Relaxed structures: Si2CGe

Shear strain was applied to Si2CGe between [100] and [001]. The strain is the decrease of the right angle between them, in hundredths of a radian. Indices refer to the conventional cell of the ordered crystal (Pmm2). On the tetragonal axes of the simpler crystal in which Si and Ge aren't told apart, [001] is of the type <001> and [100] is of the type <100>. Only the atoms relaxed in the strained cells.

Si2CGe (Pmm2), +2.25% shear strain between [100] and [001], relaxed in PBE (VASP):
{"group": "Pm", "cell": {"a": 3.45, "b": 3.585, "c": 5.115, "beta": 91.29}, "sites": [["C", "1a", 0.9988, 0, 0.5118], ["Ge", "1b", 0.002, 0.5, 0.2953], ["Si", "1a", 0.5022, 0, 0.7064], ["Si", "1b", 0.497, 0.5, 0.9865]]}

Si2CGe (Pmm2), +4.5% shear strain between [100] and [001], relaxed in PBE (VASP):
{"group": "Pm", "cell": {"a": 3.451, "b": 3.585, "c": 5.116, "beta": 92.58}, "sites": [["C", "1a", 0.9976, 0, 0.512], ["Ge", "1b", 0.0039, 0.5, 0.2957], ["Si", "1a", 0.5047, 0, 0.7063], ["Si", "1b", 0.4937, 0.5, 0.986]]}

Si2CGe (Pmm2), +6.75% shear strain between [100] and [001], relaxed in PBE (VASP):
{"group": "Pm", "cell": {"a": 3.452, "b": 3.585, "c": 5.117, "beta": 93.87}, "sites": [["C", "1a", 0.9967, 0, 0.5123], ["Ge", "1b", 0.0054, 0.5, 0.2965], ["Si", "1a", 0.5078, 0, 0.7062], ["Si", "1b", 0.4901, 0.5, 0.985]]}
